Computed properties of NaMoC3 (Pm-3m)

This crystal was built from NaWO3 (Pm-3m) by replacing W by Mo, then replacing O by C.

Method
Structure relaxed by LDA in the program VASP. Relaxed separately: the machine-learned potential PET-MAD-S 1.6.

Computing times, on virtual CPUs of a shared server
Method | k-points | One run
LDA (VASP) | 10×10×10 | 25 s on 1 CPU
r2SCAN+rVV10 (VASP) | 10×10×10 | 1.8 min on 1 CPU
PET-MAD-S 1.6 | n/a | under 1 s on 1 CPU
One run is the wall time to compute the 5-atom cell from scratch, at fixed geometry with those k-points, plus any analysis of its bands, orbitals and charges, which differs between methods.

A machine-learned potential finds that this structure, once disturbed, distorts and gains at least 763 meV per atom. The density of states is a broadened average over interpolated bands, and can be 20% or more from the value at the Fermi level itself. The formation energy's elemental references include diamond-cubic C.

Properties
Method | Formation energy (eV/atom) | Volume per atom (Å³) | Bulk modulus (GPa) | Density of states at E_F (states/eV per atom)
LDA | 1.597 | 13.36 | n/a | 0.69
PET-MAD-S 1.6 | n/a | 13.45 | 141 | n/a

It has no band gap in LDA, and the states at the Fermi level are mainly C p and Mo d.

Stability
At 0 K, LDA finds almost no stiffness against one strain. In LDA it is unstable against its elements.

Structure
data_NaMoC3
_symmetry_space_group_name_H-M 'Pm-3m'
_symmetry_Int_Tables_number 221
_cell_length_a 4.057
_cell_length_b 4.057
_cell_length_c 4.057
_cell_angle_alpha 90
_cell_angle_beta 90
_cell_angle_gamma 90
loop_
_atom_site_label
_atom_site_fract_x
_atom_site_fract_y
_atom_site_fract_z
C1 0 0 0.5
Na1 0.5 0.5 0.5
Mo1 0 0 0